Relaxed structures: PtAs2

In PtAs2, one Pt atom in 8 was replaced by Co, Rh or Ir. All runs used one cell of 24 atoms, in which the atoms and the lattice relaxed.

PtAs2 (Pa-3), relaxed in PBE (VASP):
{"group": "Pa-3", "cell": {"a": 6.058}, "sites": [["As", "8c", 0.1167, 0.6167, 0.8833], ["Pt", "4a", 0, 0, 0]]}

Co substituting for Pt in PtAs2 (Pa-3), 1 in 8, relaxed in PBE (VASP):
{"group": "R-3", "cell": {"a": 8.514, "c": 20.876}, "sites": [["As", "6c", 0, 0, 0.1916], ["As", "6c", 0, 0, 0.3083], ["As", "18f", 0.0089, 0.2437, 0.0609], ["As", "18f", 0.0132, 0.257, 0.5643], ["Co", "3a", 0, 0, 0], ["Pt", "3b", 0, 0, 0.5], ["Pt", "9d", 0, 0.5, 0.5], ["Pt", "9e", 0, 0.5, 0]]}

Rh substituting for Pt in PtAs2 (Pa-3), 1 in 8, relaxed in PBE (VASP):
{"group": "R-3", "cell": {"a": 8.555, "c": 20.962}, "sites": [["As", "6c", 0, 0, 0.1916], ["As", "6c", 0, 0, 0.3083], ["As", "18f", 0.01, 0.2512, 0.0628], ["As", "18f", 0.0125, 0.2561, 0.564], ["Pt", "3b", 0, 0, 0.5], ["Pt", "9d", 0, 0.5, 0.5], ["Pt", "9e", 0, 0.5, 0], ["Rh", "3a", 0, 0, 0]]}

Ir substituting for Pt in PtAs2 (Pa-3), 1 in 8, relaxed in PBE (VASP):
{"group": "R-3", "cell": {"a": 8.554, "c": 20.988}, "sites": [["As", "6c", 0, 0, 0.1916], ["As", "6c", 0, 0, 0.3083], ["As", "18f", 0.0103, 0.2514, 0.0631], ["As", "18f", 0.0121, 0.2557, 0.564], ["Ir", "3a", 0, 0, 0], ["Pt", "3b", 0, 0, 0.5], ["Pt", "9d", 0, 0.5, 0.5], ["Pt", "9e", 0, 0.5, 0]]}
